Relaxed structures: LaIr2Al3

One point defect at a time was put into LaIr2Al3: Ir-on-Al antisite (9-fold site); Ir-on-Al antisite (5-fold site); Al-on-La antisite. The perfect cell has 24 atoms. Its lattice was held, and the atoms relaxed.

A neutral Ir-on-Al antisite (9-fold site) in LaIr2Al3 (Cmcm), 24-atom cell, relaxed in r2SCAN:
{"group": "Imm2", "cell": {"a": 10.006, "b": 11.206, "c": 7.902}, "sites": [["Al", "2a", 0, 0, 0.5351], ["Al", "4c", 0.1763, 0, 0.7732], ["Al", "4c", 0.192, 0.5, 0.7746], ["Al", "4d", 0, 0.2636, 0.4542], ["Al", "8e", 0.1898, 0.2536, 0.2228], ["Ir", "2b", 0, 0.5, 0.5789], ["Ir", "8e", 0.2039, 0.1265, 0.4954], ["Ir", "8e", 0.2199, 0.3749, 0.4966], ["La", "2a", 0, 0, 0.1366], ["La", "2b", 0, 0.5, 0.1888], ["La", "4d", 0, 0.259, 0.8487]]}

A neutral Ir-on-Al antisite (9-fold site) in LaIr2Al3 (Cmcm), 24-atom cell, relaxed in PBEsol:
{"group": "Imm2", "cell": {"a": 9.822, "b": 11.159, "c": 7.94}, "sites": [["Al", "2a", 0, 0, 0.5237], ["Al", "4c", 0.1709, 0, 0.7713], ["Al", "4c", 0.1899, 0.5, 0.7735], ["Al", "4d", 0, 0.2644, 0.463], ["Al", "8e", 0.1861, 0.2521, 0.2241], ["Ir", "2b", 0, 0.5, 0.5713], ["Ir", "8e", 0.208, 0.1268, 0.4964], ["Ir", "8e", 0.224, 0.3752, 0.4952], ["La", "2a", 0, 0, 0.1321], ["La", "2b", 0, 0.5, 0.19], ["La", "4d", 0, 0.2601, 0.8522]]}

A neutral Ir-on-Al antisite (5-fold site) in LaIr2Al3 (Cmcm), 24-atom cell, relaxed in r2SCAN:
24
Lattice="0 -7.9021 0 -5.0031 3.9511 -5.6029 5.0031 -3.9511 -5.6029" pbc="T T T"
La -0.116 -6.664 -9.805
Al 0.022 -3.526 -9.805
Ir -2.038 -3.993 -8.446
Ir 2.07 -3.969 -8.418
Al 3.125 -10.131 -7.024
Al -1.879 -6.18 -6.983
Al 1.995 -6.132 -6.982
Al 0.013 -4.395 -7.017
Al -3.009 -2.181 -7.025
La 0.084 -1.184 -6.971
Ir 2.965 -7.944 -5.562
Ir -2.048 -3.971 -5.61
Ir 2.061 -3.977 -5.597
Ir -2.933 -0.018 -5.589
La 0.023 -6.71 -4.202
Al 3.141 -5.701 -4.202
Al 0.014 -3.59 -4.202
Al -1.755 -1.736 -4.202
Ir 1.248 -1.489 -4.202
Al -3.093 2.192 -4.202
Ir -2.048 -3.971 -2.795
Ir 2.061 -3.977 -2.807
Al 0.013 -4.395 -1.388
La 0.084 -1.184 -1.433

A neutral Ir-on-Al antisite (5-fold site) in LaIr2Al3 (Cmcm), 24-atom cell, relaxed in PBEsol:
24
Lattice="0 -7.9396 0 -4.9109 3.9698 -5.5797 4.9109 -3.9698 -5.5797" pbc="T T T"
La -0.089 -6.714 -9.765
Al 0.021 -3.605 -9.765
Ir -2.053 -4.009 -8.41
Ir 2.078 -3.991 -8.382
Al 3.097 -10.163 -6.994
Al -1.814 -6.193 -6.956
Al 0.007 -4.342 -6.992
Al -2.997 -2.183 -7.001
La 0.076 -1.168 -6.956
Al 1.914 -6.153 -6.948
Ir -2.059 -3.985 -5.586
Ir 2.061 -3.985 -5.574
Ir -2.833 -0.022 -5.567
Ir 2.858 -7.978 -5.539
La 0.028 -6.77 -4.185
Al 3.115 -5.734 -4.185
Al 0.006 -3.686 -4.185
Al -1.651 -1.743 -4.185
Ir 1.22 -1.562 -4.185
Al -3.07 2.191 -4.185
Ir -2.059 -3.985 -2.784
Ir 2.061 -3.985 -2.795
Al 0.007 -4.342 -1.378
La 0.076 -1.168 -1.413

A neutral Al-on-La antisite in LaIr2Al3 (Cmcm), 24-atom cell, relaxed in r2SCAN:
{"group": "Imm2", "cell": {"a": 10.006, "b": 11.206, "c": 7.902}, "sites": [["Al", "2a", 0, 0, 0.5751], ["Al", "2b", 0, 0.5, 0.0527], ["Al", "2b", 0, 0.5, 0.4826], ["Al", "4c", 0.1684, 0.5, 0.7768], ["Al", "4c", 0.2203, 0, 0.7756], ["Al", "4d", 0, 0.2415, 0.4636], ["Al", "8e", 0.1822, 0.2599, 0.2285], ["Ir", "8e", 0.2058, 0.3718, 0.5149], ["Ir", "8e", 0.2116, 0.1223, 0.4985], ["La", "2a", 0, 0, 0.1667], ["La", "4d", 0, 0.2419, 0.8616]]}

A neutral Al-on-La antisite in LaIr2Al3 (Cmcm), 24-atom cell, relaxed in PBEsol:
{"group": "Imm2", "cell": {"a": 9.822, "b": 11.159, "c": 7.94}, "sites": [["Al", "2a", 0, 0, 0.5715], ["Al", "2b", 0, 0.5, 0.0607], ["Al", "2b", 0, 0.5, 0.4543], ["Al", "4c", 0.1602, 0.5, 0.7738], ["Al", "4c", 0.2198, 0, 0.7746], ["Al", "4d", 0, 0.2405, 0.4733], ["Al", "8e", 0.1773, 0.2602, 0.2296], ["Ir", "8e", 0.2085, 0.3721, 0.5157], ["Ir", "8e", 0.2174, 0.122, 0.4973], ["La", "2a", 0, 0, 0.1695], ["La", "4d", 0, 0.2392, 0.8652]]}
